Relaxed structures: KBiSTe

In KBiSTe, every K atom was replaced by Na, Rb or Tl. Each began in the structure of KBiSTe, and the atoms and the lattice relaxed within its symmetry.

KBiSTe (R3m), relaxed in PBEsol (VASP):
{"group": "R3m", "cell": {"a": 4.29, "c": 23.376}, "sites": [["Bi", "3a", 0, 0, 0.5201], ["K", "3a", 0, 0, 0.0002], ["S", "3a", 0, 0, 0.25], ["Te", "3a", 0, 0, 0.7745]]}

KBiSTe (R3m), relaxed in WC (Quantum ESPRESSO):
{"group": "R3m", "cell": {"a": 4.292, "c": 23.384}, "sites": [["Bi", "3a", 0, 0, 0.48], ["K", "3a", 0, 0, 0.9998], ["S", "3a", 0, 0, 0.7499], ["Te", "3a", 0, 0, 0.2255]]}

KBiSTe (R3m), relaxed in optPBE-vdW (VASP):
{"group": "R3m", "cell": {"a": 4.378, "c": 23.598}, "sites": [["Bi", "3a", 0, 0, 0.48], ["K", "3a", 0, 0, 0], ["S", "3a", 0, 0, 0.7492], ["Te", "3a", 0, 0, 0.226]]}

KBiSTe (R3m), relaxed in LDA (SIESTA):
{"group": "R3m", "cell": {"a": 4.268, "c": 22.901}, "sites": [["Bi", "3a", 0, 0, 0.5202], ["K", "3a", 0, 0, 0.0002], ["S", "3a", 0, 0, 0.2519], ["Te", "3a", 0, 0, 0.7725]]}

NaBiSTe (R3m), relaxed in WC (Quantum ESPRESSO):
{"group": "R3m", "cell": {"a": 4.224, "c": 21.593}, "sites": [["Bi", "3a", 0, 0, 0.5207], ["Na", "3a", 0, 0, 0.9983], ["S", "3a", 0, 0, 0.2584], ["Te", "3a", 0, 0, 0.7674]]}

NaBiSTe (R3m), relaxed in optPBE-vdW (VASP):
{"group": "R3m", "cell": {"a": 4.291, "c": 21.697}, "sites": [["Bi", "3a", 0, 0, 0.5207], ["Na", "3a", 0, 0, 0.9973], ["S", "3a", 0, 0, 0.2605], ["Te", "3a", 0, 0, 0.7663]]}

RbBiSTe (R3m), relaxed in WC (Quantum ESPRESSO):
{"group": "R3m", "cell": {"a": 4.32, "c": 24.212}, "sites": [["Bi", "3a", 0, 0, 0.5197], ["Rb", "3a", 0, 0, 0.0008], ["S", "3a", 0, 0, 0.2469], ["Te", "3a", 0, 0, 0.7774]]}

RbBiSTe (R3m), relaxed in optPBE-vdW (VASP):
{"group": "R3m", "cell": {"a": 4.41, "c": 24.522}, "sites": [["Bi", "3a", 0, 0, 0.5196], ["Rb", "3a", 0, 0, 0.0006], ["S", "3a", 0, 0, 0.2473], ["Te", "3a", 0, 0, 0.7772]]}

RbBiSTe (R3m), relaxed in LDA (SIESTA):
{"group": "R3m", "cell": {"a": 4.3, "c": 23.804}, "sites": [["Bi", "3a", 0, 0, 0.4802], ["Rb", "3a", 0, 0, 0.9991], ["S", "3a", 0, 0, 0.7517], ["Te", "3a", 0, 0, 0.2241]]}

TlBiSTe (R3m), relaxed in PBEsol (VASP):
{"group": "R3m", "cell": {"a": 4.286, "c": 22.483}, "sites": [["Bi", "3a", 0, 0, 0.5199], ["S", "3a", 0, 0, 0.2535], ["Te", "3a", 0, 0, 0.7717], ["Tl", "3a", 0, 0, 0.9998]]}

TlBiSTe (R3m), relaxed in WC (Quantum ESPRESSO):
{"group": "R3m", "cell": {"a": 4.289, "c": 22.396}, "sites": [["Bi", "3a", 0, 0, 0.5198], ["S", "3a", 0, 0, 0.2537], ["Te", "3a", 0, 0, 0.7712], ["Tl", "3a", 0, 0, 0.0001]]}

TlBiSTe (R3m), relaxed in optPBE-vdW (VASP):
{"group": "R3m", "cell": {"a": 4.375, "c": 23.49}, "sites": [["Bi", "3a", 0, 0, 0.4804], ["S", "3a", 0, 0, 0.7478], ["Te", "3a", 0, 0, 0.2255], ["Tl", "3a", 0, 0, 0.0015]]}

TlBiSTe (R3m), relaxed in r2SCAN (VASP):
{"group": "R3m", "cell": {"a": 4.328, "c": 23.308}, "sites": [["Bi", "3a", 0, 0, 0.5196], ["S", "3a", 0, 0, 0.2524], ["Te", "3a", 0, 0, 0.775], ["Tl", "3a", 0, 0, 0.9978]]}

TlBiSTe (R3m), relaxed in HSE06 (VASP):
{"group": "R3m", "cell": {"a": 4.308, "c": 23.456}, "sites": [["Bi", "3a", 0, 0, 0.5196], ["S", "3a", 0, 0, 0.2515], ["Te", "3a", 0, 0, 0.776], ["Tl", "3a", 0, 0, 0.9977]]}

TlBiSTe (R3m), held on the lattice of KBiSTe, relaxed in PBEsol (VASP):
{"group": "R3m", "cell": {"a": 4.29, "c": 23.376}, "sites": [["Bi", "3a", 0, 0, 0.4803], ["S", "3a", 0, 0, 0.747], ["Te", "3a", 0, 0, 0.2252], ["Tl", "3a", 0, 0, 0.0027]]}

TlBiSTe (R3m), held on the lattice of KBiSTe, relaxed in WC (Quantum ESPRESSO):
{"group": "R3m", "cell": {"a": 4.292, "c": 23.384}, "sites": [["Bi", "3a", 0, 0, 0.5196], ["S", "3a", 0, 0, 0.2531], ["Te", "3a", 0, 0, 0.7745], ["Tl", "3a", 0, 0, 0.9976]]}

TlBiSTe (R3m), held on the lattice of KBiSTe, relaxed in optPBE-vdW (VASP):
{"group": "R3m", "cell": {"a": 4.378, "c": 23.598}, "sites": [["Bi", "3a", 0, 0, 0.5196], ["S", "3a", 0, 0, 0.2522], ["Te", "3a", 0, 0, 0.7749], ["Tl", "3a", 0, 0, 0.9981]]}

TlBiSTe (R3m), held on the lattice of KBiSTe, relaxed in r2SCAN (VASP):
{"group": "R3m", "cell": {"a": 4.341, "c": 23.529}, "sites": [["Bi", "3a", 0, 0, 0.5196], ["S", "3a", 0, 0, 0.2523], ["Te", "3a", 0, 0, 0.776], ["Tl", "3a", 0, 0, 0.9969]]}

TlBiSTe (R3m), held on the lattice of KBiSTe, relaxed in HSE06 (VASP):
{"group": "R3m", "cell": {"a": 4.322, "c": 23.659}, "sites": [["Bi", "3a", 0, 0, 0.5197], ["S", "3a", 0, 0, 0.2514], ["Te", "3a", 0, 0, 0.7771], ["Tl", "3a", 0, 0, 0.9967]]}
